Relaxed structures: RhAu7

In RhAu7, one Au atom in 28 (next to 12 Au) was replaced by Ga or Ag. All runs used one cell of 32 atoms, in which the atoms and the lattice relaxed.

RhAu7 (Fm-3m), relaxed in r2SCAN:
{"group": "Fm-3m", "cell": {"a": 8.164}, "sites": [["Au", "4b", 0, 0, 0.5], ["Au", "24d", 0, 0.25, 0.25], ["Rh", "4a", 0, 0, 0]]}

RhAu7 (Fm-3m), relaxed in PBEsol:
{"group": "Fm-3m", "cell": {"a": 8.088}, "sites": [["Au", "4b", 0, 0, 0.5], ["Au", "24d", 0, 0.25, 0.25], ["Rh", "4a", 0, 0, 0]]}

RhAu7 (Fm-3m), relaxed in r2SCAN+D3(BJ)-ATM+SOC:
{"group": "Fm-3m", "cell": {"a": 8.12}, "sites": [["Au", "4b", 0, 0, 0.5], ["Au", "24d", 0, 0.25, 0.25], ["Rh", "4a", 0, 0, 0]]}

RhAu7 (Fm-3m), relaxed in HSE06:
{"group": "Fm-3m", "cell": {"a": 8.163}, "sites": [["Au", "4b", 0, 0, 0.5], ["Au", "24d", 0, 0.25, 0.25], ["Rh", "4a", 0, 0, 0]]}

RhAu7 (Fm-3m), relaxed in HSEsol:
{"group": "Fm-3m", "cell": {"a": 8.073}, "sites": [["Au", "4b", 0, 0, 0.5], ["Au", "24d", 0, 0.25, 0.25], ["Rh", "4a", 0, 0, 0]]}

Ga substituting for Au (next to 12 Au) in RhAu7 (Fm-3m), 1 in 28, relaxed in r2SCAN:
{"group": "Pm-3m", "cell": {"a": 8.154}, "sites": [["Au", "3d", 0, 0, 0.5], ["Au", "12i", 0, 0.25, 0.25], ["Au", "12j", 0.2524, 0.2524, 0.5], ["Ga", "1b", 0.5, 0.5, 0.5], ["Rh", "1a", 0, 0, 0], ["Rh", "3c", 0, 0.5, 0.5]]}

Ga substituting for Au (next to 12 Au) in RhAu7 (Fm-3m), 1 in 28, relaxed in PBEsol:
{"group": "Pm-3m", "cell": {"a": 8.081}, "sites": [["Au", "3d", 0, 0, 0.5], ["Au", "12i", 0, 0.25, 0.25], ["Au", "12j", 0.2521, 0.2521, 0.5], ["Ga", "1b", 0.5, 0.5, 0.5], ["Rh", "1a", 0, 0, 0], ["Rh", "3c", 0, 0.5, 0.5]]}

Ga substituting for Au (next to 12 Au) in RhAu7 (Fm-3m), 1 in 28, relaxed in r2SCAN+D3(BJ)-ATM+SOC:
{"group": "Pm-3m", "cell": {"a": 8.11}, "sites": [["Au", "3d", 0, 0, 0.5], ["Au", "12i", 0, 0.25, 0.25], ["Au", "12j", 0.2524, 0.2524, 0.5], ["Ga", "1b", 0.5, 0.5, 0.5], ["Rh", "1a", 0, 0, 0], ["Rh", "3c", 0, 0.5, 0.5]]}

Ga substituting for Au (next to 12 Au) in RhAu7 (Fm-3m), 1 in 28, relaxed in HSE06:
{"group": "Pm-3m", "cell": {"a": 8.152}, "sites": [["Au", "3d", 0, 0, 0.5], ["Au", "12i", 0, 0.25, 0.25], ["Au", "12j", 0.2522, 0.2522, 0.5], ["Ga", "1b", 0.5, 0.5, 0.5], ["Rh", "1a", 0, 0, 0], ["Rh", "3c", 0, 0.5, 0.5]]}

Ga substituting for Au (next to 12 Au) in RhAu7 (Fm-3m), 1 in 28, relaxed in HSEsol:
{"group": "Pm-3m", "cell": {"a": 8.063}, "sites": [["Au", "3d", 0, 0, 0.5], ["Au", "12i", 0, 0.25, 0.25], ["Au", "12j", 0.2522, 0.2522, 0.5], ["Ga", "1b", 0.5, 0.5, 0.5], ["Rh", "1a", 0, 0, 0], ["Rh", "3c", 0, 0.5, 0.5]]}

Ag substituting for Au (next to 12 Au) in RhAu7 (Fm-3m), 1 in 28, relaxed in r2SCAN:
{"group": "Pm-3m", "cell": {"a": 8.162}, "sites": [["Ag", "1b", 0.5, 0.5, 0.5], ["Au", "3d", 0, 0, 0.5], ["Au", "12i", 0, 0.2501, 0.2501], ["Au", "12j", 0.2506, 0.2506, 0.5], ["Rh", "1a", 0, 0, 0], ["Rh", "3c", 0, 0.5, 0.5]]}

Ag substituting for Au (next to 12 Au) in RhAu7 (Fm-3m), 1 in 28, relaxed in PBEsol:
{"group": "Pm-3m", "cell": {"a": 8.086}, "sites": [["Ag", "1b", 0.5, 0.5, 0.5], ["Au", "3d", 0, 0, 0.5], ["Au", "12i", 0, 0.2501, 0.2501], ["Au", "12j", 0.2506, 0.2506, 0.5], ["Rh", "1a", 0, 0, 0], ["Rh", "3c", 0, 0.5, 0.5]]}

Ag substituting for Au (next to 12 Au) in RhAu7 (Fm-3m), 1 in 28, relaxed in r2SCAN+D3(BJ)-ATM+SOC:
{"group": "Pm-3m", "cell": {"a": 8.117}, "sites": [["Ag", "1b", 0.5, 0.5, 0.5], ["Au", "3d", 0, 0, 0.5], ["Au", "12i", 0, 0.2501, 0.2501], ["Au", "12j", 0.2505, 0.2505, 0.5], ["Rh", "1a", 0, 0, 0], ["Rh", "3c", 0, 0.5, 0.5]]}

Ag substituting for Au (next to 12 Au) in RhAu7 (Fm-3m), 1 in 28, relaxed in HSE06:
{"group": "Pm-3m", "cell": {"a": 8.161}, "sites": [["Ag", "1b", 0.5, 0.5, 0.5], ["Au", "3d", 0, 0, 0.5], ["Au", "12i", 0, 0.2501, 0.2501], ["Au", "12j", 0.2503, 0.2503, 0.5], ["Rh", "1a", 0, 0, 0], ["Rh", "3c", 0, 0.5, 0.5]]}

Ag substituting for Au (next to 12 Au) in RhAu7 (Fm-3m), 1 in 28, relaxed in HSEsol:
{"group": "Pm-3m", "cell": {"a": 8.071}, "sites": [["Ag", "1b", 0.5, 0.5, 0.5], ["Au", "3d", 0, 0, 0.5], ["Au", "12i", 0, 0.2501, 0.2501], ["Au", "12j", 0.2505, 0.2505, 0.5], ["Rh", "1a", 0, 0, 0], ["Rh", "3c", 0, 0.5, 0.5]]}
